Relaxed structures: ReWS4

A uniaxial stress strained ReWS4 along [100]. Positive strain is tensile. Indices refer to the conventional cell of the ordered crystal (Pm). On the hexagonal axes of the simpler crystal in which Re and W aren't told apart, [100] is of the type <10-10>. The atoms and the rest of the lattice relaxed, so that the only stress is the imposed one.

ReWS4 (Pm), -1.5% uniaxial strain along [100], relaxed in PBE+D3(BJ) (VASP):
{"group": "Pm", "cell": {"a": 5.372, "b": 3.139, "c": 6.315, "beta": 106.59}, "sites": [["Re", "1a", 0.9852, 0, 0.0003], ["S", "1a", 0.5747, 0, 0.7298], ["S", "1a", 0.757, 0, 0.2713], ["S", "1b", 0.0824, 0.5, 0.7462], ["S", "1b", 0.2523, 0.5, 0.2552], ["W", "1b", 0.5163, 0.5, 0.0012]]}

ReWS4 (Pm), +1.5% uniaxial strain along [100], relaxed in PBE+D3(BJ) (VASP):
{"group": "Pm", "cell": {"a": 5.536, "b": 3.118, "c": 6.276, "beta": 106.81}, "sites": [["Re", "1a", 0.9797, 0, 0], ["S", "1a", 0.5773, 0, 0.7293], ["S", "1a", 0.7562, 0, 0.2722], ["S", "1b", 0.0866, 0.5, 0.7492], ["S", "1b", 0.2502, 0.5, 0.2519], ["W", "1b", 0.5179, 0.5, 0.0014]]}

ReWS4 (Pm), +3% uniaxial strain along [100], relaxed in PBE+D3(BJ) (VASP):
{"group": "Pm", "cell": {"a": 5.618, "b": 3.107, "c": 6.254, "beta": 106.98}, "sites": [["Re", "1a", 0.9774, 0, 0.9999], ["S", "1a", 0.5785, 0, 0.7291], ["S", "1a", 0.7561, 0, 0.2725], ["S", "1b", 0.0882, 0.5, 0.7505], ["S", "1b", 0.2495, 0.5, 0.2504], ["W", "1b", 0.5183, 0.5, 0.0015]]}

ReWS4 (Pm), +3% uniaxial strain along [100], other dimensions held, relaxed in PBE+D3(BJ) (VASP):
{"group": "Pm", "cell": {"a": 5.618, "b": 3.129, "c": 6.312, "beta": 107.17}, "sites": [["Re", "1a", 0.9783, 0, 0], ["S", "1a", 0.5778, 0, 0.7321], ["S", "1a", 0.7564, 0, 0.2694], ["S", "1b", 0.0871, 0.5, 0.753], ["S", "1b", 0.2502, 0.5, 0.2481], ["W", "1b", 0.5182, 0.5, 0.0013]]}
